Relaxed structures: TaMoS2Se2

In TaMoS2Se2, one Mo atom in 4 was replaced by Al or Nb. All runs used one cell of 24 atoms, in which the atoms and the lattice relaxed.

Al substituting for Mo in TaMoS2Se2 (P3m1), 1 in 4, relaxed in PBE+D3(BJ) (VASP):
{"group": "P3m1", "cell": {"a": 6.647, "c": 12.269}, "sites": [["Al", "1a", 0, 0, 0.7299], ["Mo", "3d", 0.0009, 0.5005, 0.7469], ["S", "1a", 0, 0, 0.1208], ["S", "1c", "2/3", "1/3", 0.6271], ["S", "3d", 0.1695, 0.3391, 0.6239], ["S", "3d", 0.5004, 0.0008, 0.1191], ["Se", "1a", 0, 0, 0.3855], ["Se", "1c", "2/3", "1/3", 0.8836], ["Se", "3d", 0.1658, 0.3317, 0.8816], ["Se", "3d", 0.5002, 0.0004, 0.3867], ["Ta", "1c", "2/3", "1/3", 0.2445], ["Ta", "3d", 0.1679, 0.3358, 0.2446]]}

Nb substituting for Mo in TaMoS2Se2 (P3m1), 1 in 4, relaxed in PBE+D3(BJ) (VASP):
{"group": "P3m1", "cell": {"a": 6.625, "c": 12.261}, "sites": [["Mo", "3d", 0.0015, 0.5007, 0.7442], ["Nb", "1a", 0, 0, 0.7431], ["S", "1a", 0, 0, 0.1192], ["S", "1c", "2/3", "1/3", 0.6246], ["S", "3d", 0.1695, 0.3389, 0.6224], ["S", "3d", 0.5001, 0.0003, 0.1194], ["Se", "1a", 0, 0, 0.3867], ["Se", "1c", "2/3", "1/3", 0.8806], ["Se", "3d", 0.0001, 0.5001, 0.387], ["Se", "3d", 0.1688, 0.3375, 0.8826], ["Ta", "1c", "2/3", "1/3", 0.245], ["Ta", "3d", 0.1665, 0.3331, 0.2446]]}
